Relaxed structures: MgCd2HgS4

A uniaxial stress strained MgCd2HgS4 along [001]. Positive strain is tensile. Indices refer to the conventional cell of the ordered crystal (Pm). On the hexagonal axes of the simpler crystal in which Mg and Hg aren't told apart, [001] is of the type <10-10>. The atoms and the rest of the lattice relaxed, so that the only stress is the imposed one.

MgCd2HgS4 (Pm), relaxed in MS-PBEl (VASP):
{"group": "Pm", "cell": {"a": 6.783, "b": 4.172, "c": 7.18, "beta": 90.02}, "sites": [["Cd", "1a", 0.9993, 0, 0.3358], ["Cd", "1b", 0.9976, 0.5, 0.8307], ["Hg", "1b", 0.5017, 0.5, 0.1641], ["Mg", "1a", 0.4992, 0, 0.6694], ["S", "1a", 0.1347, 0, 0.6687], ["S", "1a", 0.6212, 0, 0.3435], ["S", "1b", 0.1202, 0.5, 0.1665], ["S", "1b", 0.618, 0.5, 0.8214]]}

MgCd2HgS4 (Pm), relaxed in LDA (CP2K):
{"group": "Pm", "cell": {"a": 6.658, "b": 4.1, "c": 7.033, "beta": 90.0}, "sites": [["Cd", "1a", 0, 0, 0.6649], ["Cd", "1b", 0.9973, 0.5, 0.1698], ["Hg", "1b", 0.5007, 0.5, 0.8343], ["Mg", "1a", 0.4992, 0, 0.3304], ["S", "1a", 0.1314, 0, 0.3312], ["S", "1a", 0.6226, 0, 0.6598], ["S", "1b", 0.121, 0.5, 0.8336], ["S", "1b", 0.6197, 0.5, 0.176]]}

MgCd2HgS4 (Pm), -2.4% uniaxial strain along [001], relaxed in r2SCAN (our DFT code):
{"group": "Pm", "cell": {"a": 6.758, "b": 4.191, "c": 6.965, "beta": 90.05}, "sites": [["Cd", "1a", 0.9993, 0, 0.3371], ["Cd", "1b", 0.996, 0.5, 0.8291], ["Hg", "1b", 0.4995, 0.5, 0.1643], ["Mg", "1a", 0.499, 0, 0.669], ["S", "1a", 0.1366, 0, 0.6752], ["S", "1a", 0.6228, 0, 0.3391], ["S", "1b", 0.1194, 0.5, 0.1716], ["S", "1b", 0.6193, 0.5, 0.8147]]}

MgCd2HgS4 (Pm), -2.4% uniaxial strain along [001], relaxed in PBEsol (our DFT code):
{"group": "Pm", "cell": {"a": 6.712, "b": 4.164, "c": 6.904, "beta": 90.04}, "sites": [["Cd", "1a", 0.9992, 0, 0.3366], ["Cd", "1b", 0.9959, 0.5, 0.8298], ["Hg", "1b", 0.4992, 0.5, 0.1647], ["Mg", "1a", 0.4989, 0, 0.6689], ["S", "1a", 0.1343, 0, 0.6754], ["S", "1a", 0.6236, 0, 0.3366], ["S", "1b", 0.1203, 0.5, 0.1721], ["S", "1b", 0.6205, 0.5, 0.816]]}

MgCd2HgS4 (Pm), -2.4% uniaxial strain along [001], relaxed in MS-PBEl (VASP):
{"group": "Pm", "cell": {"a": 6.815, "b": 4.218, "c": 7.008, "beta": 90.05}, "sites": [["Cd", "1a", 0.9982, 0, 0.3368], ["Cd", "1b", 0.9965, 0.5, 0.8287], ["Hg", "1b", 0.4988, 0.5, 0.1646], ["Mg", "1a", 0.4994, 0, 0.6694], ["S", "1a", 0.137, 0, 0.6744], ["S", "1a", 0.6222, 0, 0.3387], ["S", "1b", 0.1203, 0.5, 0.1715], ["S", "1b", 0.6196, 0.5, 0.8159]]}

MgCd2HgS4 (Pm), -2.4% uniaxial strain along [001], relaxed in LDA (CP2K):
{"group": "Pm", "cell": {"a": 6.69, "b": 4.15, "c": 6.864, "beta": 90.06}, "sites": [["Cd", "1a", 0.9988, 0, 0.3378], ["Cd", "1b", 0.9958, 0.5, 0.8314], ["Hg", "1b", 0.4979, 0.5, 0.164], ["Mg", "1a", 0.4997, 0, 0.6668], ["S", "1a", 0.1338, 0, 0.677], ["S", "1a", 0.6237, 0, 0.3327], ["S", "1b", 0.1213, 0.5, 0.174], ["S", "1b", 0.621, 0.5, 0.8163]]}

MgCd2HgS4 (Pm), -1.2% uniaxial strain along [001], relaxed in r2SCAN (our DFT code):
{"group": "Pm", "cell": {"a": 6.742, "b": 4.166, "c": 7.051, "beta": 90.05}, "sites": [["Cd", "1a", 0.9999, 0, 0.3368], ["Cd", "1b", 0.9967, 0.5, 0.8293], ["Hg", "1b", 0.5005, 0.5, 0.1643], ["Mg", "1a", 0.4992, 0, 0.6692], ["S", "1a", 0.1358, 0, 0.6719], ["S", "1a", 0.6223, 0, 0.342], ["S", "1b", 0.119, 0.5, 0.1686], ["S", "1b", 0.6186, 0.5, 0.8179]]}

MgCd2HgS4 (Pm), -1.2% uniaxial strain along [001], relaxed in PBEsol (our DFT code):
{"group": "Pm", "cell": {"a": 6.696, "b": 4.139, "c": 6.989, "beta": 90.02}, "sites": [["Cd", "1a", 0.9998, 0, 0.3362], ["Cd", "1b", 0.9966, 0.5, 0.8298], ["Hg", "1b", 0.5001, 0.5, 0.1649], ["Mg", "1a", 0.4993, 0, 0.6691], ["S", "1a", 0.1335, 0, 0.672], ["S", "1a", 0.6231, 0, 0.3395], ["S", "1b", 0.1198, 0.5, 0.169], ["S", "1b", 0.6198, 0.5, 0.8195]]}

MgCd2HgS4 (Pm), -1.2% uniaxial strain along [001], relaxed in MS-PBEl (VASP):
{"group": "Pm", "cell": {"a": 6.8, "b": 4.195, "c": 7.094, "beta": 90.03}, "sites": [["Cd", "1a", 0.9988, 0, 0.3368], ["Cd", "1b", 0.997, 0.5, 0.8302], ["Hg", "1b", 0.5003, 0.5, 0.1638], ["Mg", "1a", 0.4993, 0, 0.669], ["S", "1a", 0.1358, 0, 0.6718], ["S", "1a", 0.6216, 0, 0.3407], ["S", "1b", 0.1204, 0.5, 0.1693], ["S", "1b", 0.6188, 0.5, 0.8184]]}

MgCd2HgS4 (Pm), -1.2% uniaxial strain along [001], relaxed in LDA (CP2K):
{"group": "Pm", "cell": {"a": 6.675, "b": 4.125, "c": 6.948, "beta": 90.05}, "sites": [["Cd", "1a", 0.9995, 0, 0.3375], ["Cd", "1b", 0.9964, 0.5, 0.8316], ["Hg", "1b", 0.4989, 0.5, 0.1641], ["Mg", "1a", 0.4998, 0, 0.6669], ["S", "1a", 0.1328, 0, 0.6737], ["S", "1a", 0.6233, 0, 0.3357], ["S", "1b", 0.121, 0.5, 0.1709], ["S", "1b", 0.6203, 0.5, 0.8196]]}

MgCd2HgS4 (Pm), +1.2% uniaxial strain along [001], relaxed in r2SCAN (our DFT code):
{"group": "Pm", "cell": {"a": 6.705, "b": 4.118, "c": 7.222, "beta": 90.04}, "sites": [["Cd", "1a", 0.0012, 0, 0.3365], ["Cd", "1b", 0.9982, 0.5, 0.83], ["Hg", "1b", 0.5025, 0.5, 0.164], ["Mg", "1a", 0.4998, 0, 0.6693], ["S", "1a", 0.134, 0, 0.6663], ["S", "1a", 0.6211, 0, 0.3469], ["S", "1b", 0.118, 0.5, 0.1633], ["S", "1b", 0.6172, 0.5, 0.8236]]}

MgCd2HgS4 (Pm), +1.2% uniaxial strain along [001], relaxed in PBEsol (our DFT code):
{"group": "Pm", "cell": {"a": 6.658, "b": 4.092, "c": 7.158, "beta": 90.01}, "sites": [["Cd", "1a", 0.001, 0, 0.3358], ["Cd", "1b", 0.9983, 0.5, 0.8303], ["Hg", "1b", 0.5018, 0.5, 0.1648], ["Mg", "1a", 0.5002, 0, 0.6694], ["S", "1a", 0.1319, 0, 0.6662], ["S", "1a", 0.6218, 0, 0.3445], ["S", "1b", 0.1187, 0.5, 0.1636], ["S", "1b", 0.6184, 0.5, 0.8255]]}

MgCd2HgS4 (Pm), +1.2% uniaxial strain along [001], relaxed in MS-PBEl (VASP):
{"group": "Pm", "cell": {"a": 6.765, "b": 4.15, "c": 7.267, "beta": 90.02}, "sites": [["Cd", "1a", 0.9999, 0, 0.3354], ["Cd", "1b", 0.9983, 0.5, 0.8309], ["Hg", "1b", 0.5026, 0.5, 0.1642], ["Mg", "1a", 0.4996, 0, 0.6696], ["S", "1a", 0.1339, 0, 0.666], ["S", "1a", 0.6206, 0, 0.3459], ["S", "1b", 0.1196, 0.5, 0.1639], ["S", "1b", 0.6174, 0.5, 0.8241]]}

MgCd2HgS4 (Pm), +1.2% uniaxial strain along [001], relaxed in LDA (CP2K):
{"group": "Pm", "cell": {"a": 6.64, "b": 4.077, "c": 7.117, "beta": 90.04}, "sites": [["Cd", "1a", 0.0006, 0, 0.6663], ["Cd", "1b", 0.9981, 0.5, 0.1708], ["Hg", "1b", 0.5016, 0.5, 0.8331], ["Mg", "1a", 0.4994, 0, 0.3287], ["S", "1a", 0.1306, 0, 0.3351], ["S", "1a", 0.6221, 0, 0.6565], ["S", "1b", 0.1206, 0.5, 0.8373], ["S", "1b", 0.6191, 0.5, 0.1723]]}

MgCd2HgS4 (Pm), +2.4% uniaxial strain along [001], relaxed in r2SCAN (our DFT code):
{"group": "Pm", "cell": {"a": 6.684, "b": 4.096, "c": 7.308, "beta": 90.03}, "sites": [["Cd", "1a", 0.0018, 0, 0.3365], ["Cd", "1b", 0.9991, 0.5, 0.8304], ["Hg", "1b", 0.5035, 0.5, 0.1637], ["Mg", "1a", 0.5002, 0, 0.6693], ["S", "1a", 0.1332, 0, 0.6638], ["S", "1a", 0.6204, 0, 0.3491], ["S", "1b", 0.1173, 0.5, 0.161], ["S", "1b", 0.6165, 0.5, 0.8261]]}

MgCd2HgS4 (Pm), +2.4% uniaxial strain along [001], relaxed in PBEsol (our DFT code):
{"group": "Pm", "cell": {"a": 6.637, "b": 4.07, "c": 7.243, "beta": 90.01}, "sites": [["Cd", "1a", 0.0016, 0, 0.3357], ["Cd", "1b", 0.9991, 0.5, 0.8305], ["Hg", "1b", 0.5027, 0.5, 0.1646], ["Mg", "1a", 0.5007, 0, 0.6695], ["S", "1a", 0.1311, 0, 0.6636], ["S", "1a", 0.6211, 0, 0.3467], ["S", "1b", 0.118, 0.5, 0.1612], ["S", "1b", 0.6177, 0.5, 0.8283]]}

MgCd2HgS4 (Pm), +2.4% uniaxial strain along [001], relaxed in MS-PBEl (VASP):
{"group": "Pm", "cell": {"a": 6.745, "b": 4.129, "c": 7.353, "beta": 90.01}, "sites": [["Cd", "1a", 0.0005, 0, 0.3356], ["Cd", "1b", 0.9992, 0.5, 0.8308], ["Hg", "1b", 0.503, 0.5, 0.1641], ["Mg", "1a", 0.5003, 0, 0.6697], ["S", "1a", 0.1334, 0, 0.6637], ["S", "1a", 0.62, 0, 0.3479], ["S", "1b", 0.1188, 0.5, 0.1616], ["S", "1b", 0.6169, 0.5, 0.8265]]}

MgCd2HgS4 (Pm), +2.4% uniaxial strain along [001], relaxed in LDA (CP2K):
{"group": "Pm", "cell": {"a": 6.618, "b": 4.055, "c": 7.201, "beta": 90.04}, "sites": [["Cd", "1a", 0.0011, 0, 0.6661], ["Cd", "1b", 0.9992, 0.5, 0.1704], ["Hg", "1b", 0.5021, 0.5, 0.8336], ["Mg", "1a", 0.5004, 0, 0.3289], ["S", "1a", 0.1301, 0, 0.3376], ["S", "1a", 0.6211, 0, 0.6544], ["S", "1b", 0.1195, 0.5, 0.8395], ["S", "1b", 0.6185, 0.5, 0.1695]]}

MgCd2HgS4 (Pm), +2.4% uniaxial strain along [001], other dimensions held, relaxed in r2SCAN (our DFT code):
{"group": "Pm", "cell": {"a": 6.725, "b": 4.141, "c": 7.308, "beta": 90.04}, "sites": [["Cd", "1a", 0.0018, 0, 0.3363], ["Cd", "1b", 0.9991, 0.5, 0.8303], ["Hg", "1b", 0.5032, 0.5, 0.1641], ["Mg", "1a", 0.5001, 0, 0.6693], ["S", "1a", 0.133, 0, 0.6654], ["S", "1a", 0.6206, 0, 0.3473], ["S", "1b", 0.1174, 0.5, 0.1627], ["S", "1b", 0.6168, 0.5, 0.8247]]}

MgCd2HgS4 (Pm), +2.4% uniaxial strain along [001], other dimensions held, relaxed in PBEsol (our DFT code):
{"group": "Pm", "cell": {"a": 6.678, "b": 4.115, "c": 7.243, "beta": 90.02}, "sites": [["Cd", "1a", 0.0016, 0, 0.3355], ["Cd", "1b", 0.9991, 0.5, 0.8306], ["Hg", "1b", 0.5025, 0.5, 0.1649], ["Mg", "1a", 0.5005, 0, 0.6693], ["S", "1a", 0.1308, 0, 0.6652], ["S", "1a", 0.6213, 0, 0.3448], ["S", "1b", 0.1182, 0.5, 0.163], ["S", "1b", 0.618, 0.5, 0.8268]]}

MgCd2HgS4 (Pm), +2.4% uniaxial strain along [001], other dimensions held, relaxed in MS-PBEl (VASP):
{"group": "Pm", "cell": {"a": 6.783, "b": 4.172, "c": 7.353, "beta": 90.02}, "sites": [["Cd", "1a", 0.0004, 0, 0.3356], ["Cd", "1b", 0.9991, 0.5, 0.831], ["Hg", "1b", 0.5029, 0.5, 0.1642], ["Mg", "1a", 0.5002, 0, 0.6694], ["S", "1a", 0.1333, 0, 0.6652], ["S", "1a", 0.6201, 0, 0.3462], ["S", "1b", 0.1189, 0.5, 0.1633], ["S", "1b", 0.6171, 0.5, 0.825]]}

MgCd2HgS4 (Pm), +2.4% uniaxial strain along [001], other dimensions held, relaxed in LDA (CP2K):
{"group": "Pm", "cell": {"a": 6.659, "b": 4.1, "c": 7.201, "beta": 90.0}, "sites": [["Cd", "1a", 0.0013, 0, 0.3342], ["Cd", "1b", 0.999, 0.5, 0.8302], ["Hg", "1b", 0.5022, 0.5, 0.1662], ["Mg", "1a", 0.4999, 0, 0.6703], ["S", "1a", 0.1295, 0, 0.6646], ["S", "1a", 0.6215, 0, 0.3433], ["S", "1b", 0.12, 0.5, 0.1627], ["S", "1b", 0.6187, 0.5, 0.8286]]}
